BaTaRuAs2 (I-4m2)

The starting structure is a calculated one from the Alexandria database (agm005020173).

How was it computed?
r2SCAN: meta-GGA DFT (our DFT code), gave the structure
PBEsol: plane-wave DFT (our DFT code), relaxed for itself

Computing times, on virtual CPUs of a shared AMD EPYC server
Method | k-points | One run
r2SCAN (our DFT code) | 10×10×10 | 1.7 min on 1 CPU
PBEsol (our DFT code) | 10×10×10 | 58 s on 1 CPU
SCAN (VASP) | 10×10×10 | not given
mBEEF (VASP) | 10×10×10 | not given
HSE06 (our DFT code) | 8×8×8 | 74 s on 6 CPUs
PBEsol+DMFT (w2dynamics) | 10×10×10 | not given
One run is the wall time to compute the 5-atom cell from scratch, at fixed geometry with those k-points, plus any analysis of its bands, orbitals and charges, which differs between methods. DMFT's k-points and times are for primitive cells, which can have fewer atoms, and one run covers its bands and all the iterations of its loop.

The plasma energy is the unscreened one, from the bands' slopes on the Fermi surface, which was sampled on a fine grid of its own, and not on the k-mesh. It is not the plasmon's energy, which is shifted by transitions between bands. Among metals that have been measured, Drude fits to optical data mostly come within 10% of such values for simple and noble metals. They are up to about 40% lower for transition metals and their compounds, and lower still for strongly correlated ones. The mean over directions is a root mean square, and can be far from the value in any one direction: here the values in the basal plane and along c differ by a factor of up to 3.0. Spin-orbit coupling can matter with Ta: in tests on metals with 5d elements, it lowered the plasma energy by 5% typically and 17% at most. The resistivity is only the part that phonons cause in a perfect, ordered crystal, by the Boltzmann equation with harmonic phonons and no thermal expansion. In tests, half of 74 compounds measured 1.1 to 2 times r2SCAN's value, or 1.2 to 2.1 times PBEsol's, in part from their defects. A quarter measured more, carbides often several times as much, and a few about a third less than was computed. Spin-orbit coupling is left out, and can matter with Ta: in tests with Ta, W, Re, Ir and Pt, leaving it out put the resistivity 4 to 36% low. With a mean free path under about 3 nm a real metal's resistivity begins to saturate. That is left out, and may be why PBEsol puts titanium's and vanadium's about 25% high. Vanadium's is 60% high in r2SCAN, which makes its coupling too strong. The mean over directions is the inverse of the mean conductivity, and is near a polycrystal's value.

What does the calculation predict?
Property | r2SCAN | PBEsol
Formation energy (eV/atom) | −0.788 | −0.663
Volume per atom (Å³) | 22.39 | 21.62
Resistivity from phonons at 300 K (mean over directions), in μΩ cm | 88.3 | 89.4
Drude plasma energy (mean over directions), in eV | 2.98 | 2.98

It has no band gap in r2SCAN, and the states at the Fermi level are mainly Ru d and Ta d. It has none in HSE06 either. Dynamical mean-field theory (PBEsol+DMFT in w2dynamics; U = 4.7 eV and J = 0.62 eV on Ru d; a static U of 2 eV on As p) describes the paramagnet at 600 K. Such results depend on U and J, and some true Mott insulators stay metals. The paramagnet is a Fermi liquid. It has a mass enhancement of 1.1 and no large unscreened d moment.

What is known of its stability?
At 0 K, r2SCAN finds no imaginary vibration in a supercell of 320 atoms, though the machine-learned potential SevenNet-0 finds it unstable, with imaginary vibration at the zone centre (down to 53i cm⁻¹).

Where are the atoms?
data_BaTaRuAs2
_symmetry_space_group_name_H-M 'I-4m2'
_symmetry_Int_Tables_number 119
_cell_length_a 3.974
_cell_length_b 3.974
_cell_length_c 14.179
_cell_angle_alpha 90
_cell_angle_beta 90
_cell_angle_gamma 90
loop_
_atom_site_label
_atom_site_fract_x
_atom_site_fract_y
_atom_site_fract_z
As1 0 0 0.3648
Ru1 0 0.5 0.25
Ba1 0 0 0
Ta1 0.5 0 0.25